Relaxed structures: Pd2Au3Cu

One point defect at a time was put into Pd2Au3Cu: Au-on-Cu antisite; Pd vacancy (site 3 of 3); Au-on-Pd antisite (site 3 of 3). The perfect cell has 36 atoms. Its lattice was held, and the atoms relaxed.

Pd2Au3Cu (C2/m), relaxed in r2SCAN:
{"group": "C2/m", "cell": {"a": 4.077, "b": 12.242, "c": 7.528, "beta": 90.0}, "sites": [["Au", "4i", 0.0002, 0.5, 0.254], ["Au", "8j", 0.0001, 0.1694, 0.2617], ["Cu", "4h", 0, 0.336, 0.5], ["Pd", "2a", 0, 0, 0], ["Pd", "2c", 0, 0, 0.5], ["Pd", "4g", 0, 0.3328, 0]]}

A neutral Au-on-Cu antisite in Pd2Au3Cu (C2/m), 36-atom cell, relaxed in r2SCAN:
36
Lattice="-6.1153 -6.1208 0 6.1153 -6.1208 0 -4.0769 0 7.5283" pbc="T T T"
Pd -2.038 -6.099 0
Pd -4.062 -4.069 0.011
Pd 4.077 -4.089 0
Pd -2.038 -2.049 0
Pd 2.022 -2.041 0.008
Pd -0.004 -0.008 0.012
Au -1.993 -8.186 1.907
Au -4.075 -6.079 1.89
Au 0.004 -6.117 1.907
Au 4.073 -6.124 1.916
Au 2.033 -4.101 1.894
Au -0.048 -2.072 1.927
Au 0.002 -10.165 1.972
Au 2.04 -8.19 1.973
Au -2.037 -4.043 1.985
Cu -2.044 -10.236 3.756
Au -4.077 -8.181 3.764
Cu 0.006 -8.125 3.755
Pd -6.132 -6.118 3.765
Pd -2.021 -6.118 3.764
Pd 2.038 -6.115 3.764
Cu -4.077 -4.1 3.764
Cu 0.005 -4.115 3.773
Cu -2.044 -2.004 3.773
Au -6.117 -4.043 5.543
Au -4.072 -10.222 5.635
Au -6.161 -8.186 5.621
Au -1.99 -8.193 5.601
Au -8.158 -6.117 5.621
Au -4.078 -6.079 5.638
Au 0.004 -6.124 5.613
Au -2.041 -4.045 5.557
Au -4.079 -2.069 5.556
Pd -4.06 -8.162 7.52
Pd -2.034 -6.129 7.517
Pd -4.092 -4.069 7.517

A neutral Au-on-Cu antisite in Pd2Au3Cu (C2/m), 36-atom cell, relaxed in PBEsol:
36
Lattice="-5.9899 -6.0039 -0.0003 5.9899 -6.0039 0.0003 -3.9929 0 7.6232" pbc="T T T"
Pd -1.997 -5.986 0
Pd -3.981 -3.993 0.011
Pd 3.993 -4.009 0
Pd -1.997 -2.008 0
Pd 1.983 -2.002 0.003
Pd -0.004 -0.006 0.008
Au -1.959 -8.025 1.929
Au -3.992 -5.971 1.914
Au 0.004 -6.001 1.931
Au 3.99 -6.006 1.937
Au 1.993 -4.02 1.916
Au -0.039 -2.025 1.943
Au 0.002 -9.979 1.986
Au 1.998 -8.027 1.991
Au -1.996 -3.973 1.995
Cu -1.996 -10.032 3.806
Au -3.993 -8.032 3.811
Cu 0.003 -7.982 3.805
Pd -6.008 -5.998 3.812
Pd -1.978 -5.998 3.811
Pd 1.997 -5.995 3.812
Cu -3.993 -4.016 3.811
Cu -0.001 -4.028 3.818
Cu -1.999 -1.978 3.818
Au -5.99 -3.973 5.628
Au -1.998 -3.975 5.637
Au -3.994 -2.024 5.633
Au -3.989 -10.024 5.707
Au -6.027 -8.025 5.694
Au -1.957 -8.029 5.68
Au -7.99 -6.001 5.692
Au -3.994 -5.971 5.709
Au 0.004 -6.006 5.686
Pd -3.979 -8.006 7.621
Pd -1.993 -6.01 7.615
Pd -4.005 -3.993 7.612

A neutral Pd vacancy (site 3 of 3) in Pd2Au3Cu (C2/m), 36-atom cell, relaxed in r2SCAN:
35
Lattice="-6.1153 -6.1208 0 6.1153 -6.1208 0 -4.0769 0 7.5283" pbc="T T T"
Pd -2.06 -10.177 0.004
Pd -0.008 -8.167 0.006
Pd -2.037 -6.127 0.006
Pd 2.038 -6.105 0
Pd -4.077 -4.093 0
Au -2.065 -8.189 1.941
Au -4.081 -6.173 1.868
Au 0.007 -6.11 1.918
Au 4.078 -6.116 1.907
Au 2.038 -4.017 1.946
Au 0.028 -2.068 1.925
Au -0.003 -10.173 1.972
Au 2.04 -8.197 1.965
Au -2.033 -4.048 1.962
Cu -2.042 -10.239 3.769
Cu -4.086 -8.132 3.76
Cu 0 -8.128 3.764
Pd -6.115 -6.139 3.764
Pd -2.051 -6.122 3.758
Pd 2.051 -6.122 3.77
Cu -4.073 -4.118 3.759
Cu 0 -4.089 3.764
Cu -2.029 -2.011 3.768
Au -4.082 -10.169 5.567
Au -6.143 -8.189 5.604
Au -2.04 -8.197 5.564
Au -4.078 -6.116 5.621
Au -0.007 -6.11 5.611
Au -6.112 -4.053 5.556
Au -2.038 -4.017 5.583
Au -4.05 -2.069 5.588
Au -8.15 -6.173 5.661
Pd -4.055 -4.056 7.524
Pd -6.107 -2.046 7.522
Pd -4.078 -0.006 7.522

A neutral Pd vacancy (site 3 of 3) in Pd2Au3Cu (C2/m), 36-atom cell, relaxed in PBEsol:
35
Lattice="-5.9899 -6.0039 -0.0003 5.9899 -6.0039 0.0003 -3.9929 0 7.6232" pbc="T T T"
Pd -2.021 -9.98 0.002
Pd -0.007 -8.012 0.003
Pd -1.999 -6.012 0.004
Pd 1.997 -5.991 0
Pd -3.993 -4.012 0
Au -3.996 -6.043 1.896
Au 0.005 -5.996 1.937
Au 3.994 -6 1.931
Au 0.023 -2.023 1.946
Au -0.003 -9.986 1.984
Au -2.02 -8.026 1.953
Au 1.998 -8.033 1.981
Au -1.992 -3.979 1.977
Au 1.997 -3.953 1.963
Cu -1.998 -10.029 3.814
Cu -3.999 -7.987 3.803
Cu 0 -7.985 3.812
Pd -5.99 -6.019 3.811
Pd -2.006 -6.008 3.805
Pd 2.006 -6.008 3.818
Cu -3.991 -4.025 3.809
Cu 0 -4.006 3.812
Cu -1.991 -1.983 3.82
Au -3.997 -9.983 5.646
Au -1.998 -8.033 5.643
Au -5.986 -3.982 5.64
Au -6.013 -8.027 5.677
Au -7.983 -6.043 5.727
Au -3.993 -6 5.693
Au -0.005 -5.996 5.687
Au -1.996 -3.953 5.66
Au -3.97 -2.022 5.67
Pd -3.969 -3.976 7.621
Pd -5.982 -2.008 7.62
Pd -3.991 -0.008 7.62

A neutral Au-on-Pd antisite (site 3 of 3) in Pd2Au3Cu (C2/m), 36-atom cell, relaxed in r2SCAN:
36
Lattice="-6.1153 -6.1208 0 6.1153 -6.1208 0 -4.0769 0 7.5283" pbc="T T T"
Pd 2.038 -10.198 0
Pd -6.113 -6.123 0.005
Pd 2.038 -6.117 0
Pd 0 -4.072 0.004
Pd -2.037 -2.046 0.008
Au 2.038 -2.044 0
Au -4.072 -6.105 1.934
Au -0.001 -6.122 1.903
Au 4.077 -6.116 1.913
Au 0.001 -10.167 1.96
Au -2.018 -8.198 1.988
Au 2.034 -8.195 1.961
Au -2.04 -4.051 1.971
Au 2.041 -4.056 1.991
Au -0.017 -2.078 2.004
Cu -2.031 -10.229 3.768
Cu -4.061 -8.125 3.77
Cu 0 -8.131 3.764
Pd -6.115 -6.106 3.764
Pd -2.029 -6.127 3.77
Pd 2.029 -6.127 3.759
Cu -4.085 -4.108 3.76
Cu 0 -4.132 3.764
Cu -2.055 -2.004 3.758
Au -6.099 -8.199 5.525
Au -2.041 -4.056 5.537
Au -4.098 -2.077 5.54
Au -4.075 -10.172 5.558
Au -2.034 -8.195 5.567
Au -8.159 -6.105 5.594
Au -4.077 -6.116 5.615
Au 0.001 -6.122 5.625
Au -6.116 -4.046 5.568
Pd -6.115 -10.193 7.524
Pd -4.079 -8.166 7.52
Pd -6.118 -6.123 7.523

A neutral Au-on-Pd antisite (site 3 of 3) in Pd2Au3Cu (C2/m), 36-atom cell, relaxed in PBEsol:
36
Lattice="-5.9899 -6.0039 -0.0003 5.9899 -6.0039 0.0003 -3.9929 0 7.6232" pbc="T T T"
Pd 1.997 -10.003 0
Pd -5.991 -6.002 0.004
Pd 1.997 -6.001 0
Pd -0.004 -3.999 0.003
Pd -1.996 -2.006 0.005
Au 1.997 -2.005 0
Au 0 -6.005 1.929
Au 3.993 -6.001 1.937
Au 0.001 -9.98 1.978
Au -1.979 -8.034 2.001
Au 1.994 -8.031 1.978
Au -3.99 -5.991 1.953
Au -1.998 -3.979 1.986
Au 1.998 -3.985 2.003
Au -0.015 -2.03 2.011
Cu -1.991 -10.024 3.815
Cu -3.982 -7.982 3.815
Cu 0 -7.987 3.812
Pd -5.99 -5.992 3.811
Pd -1.989 -6.009 3.815
Pd 1.99 -6.009 3.808
Cu -3.999 -4.02 3.808
Cu 0 -4.037 3.812
Cu -2.008 -1.978 3.808
Au -3.991 -9.983 5.637
Au -5.974 -8.034 5.612
Au -1.994 -8.031 5.645
Au -5.991 -3.976 5.645
Au -1.998 -3.985 5.62
Au -4.01 -2.03 5.622
Au -7.99 -5.991 5.669
Au -3.993 -6.001 5.687
Au 0 -6.005 5.694
Pd -5.986 -10.003 7.62
Pd -3.993 -8.01 7.618
Pd -5.989 -6.002 7.619
